Computed properties of In3GaNSb3 (Pmm2)

This crystal was modelled from In3GaAsSb3 (Pmm2; itself made from InSb by substitution) by replacing As by N.

Structure relaxed by PBEsol in our DFT code. Relaxed separately: the machine-learned potential PET-OMAD-S.

Computing times, on virtual CPUs of a shared Intel Xeon (Granite Rapids) server
Method | k-points | One run
PBEsol (our DFT code) | 8×8×3 | 2.7 min on 1 CPU
r2SCAN+rVV10 (VASP) | 8×8×3 | not given
HSE06+D3(BJ) (our DFT code) | 4×4×2 | 4.1 min on 2 CPUs
PET-OMAD-S | n/a | under 1 s on 1 CPU
One run is the wall time to compute the 8-atom cell from scratch, at fixed geometry with those k-points, plus any analysis of its bands, orbitals and charges, which differs between methods.

The density of states is a broadened average over interpolated bands, and can be 20% or more from the value at the Fermi level itself.

The crystal is orthorhombic (Pmm2). Its primitive cell in POSCAR format:
In3GaNSb3
1.0
4.2175 0 0
0 4.2802 0
0 0 12.0941
Ga N In Sb
1 1 3 3
Direct
0 0 0.4824
0 0.5 0.1294
0 0 0.0549
0.5 0.5 0.7599
0.5 0.5 0.2067
0 0.5 0.6095
0.5 0 0.3548
0.5 0 0.9024

At 0 K, PBEsol finds no imaginary vibration at the zone centre, though PET-OMAD-S finds a vibration that is very soft or unstable. In PBEsol it is unstable against its elements.

Property | Method and value
Formation energy (eV/atom) | PBEsol gives 0.135, PET-OMAD-S gives 0.114
Volume per atom (Å³) | PBEsol gives 27.29, PET-OMAD-S gives 27.22
Bulk modulus (GPa) | PBEsol gives 56, PET-OMAD-S gives 56
Density of states at E_F (states/eV per atom) | PBEsol gives 0.23
Shear modulus (GPa) | PBEsol gives 19, PET-OMAD-S gives 20
Highest phonon at Γ (cm⁻¹) | PBEsol gives 326, PET-OMAD-S gives 348

It has no band gap in PBEsol.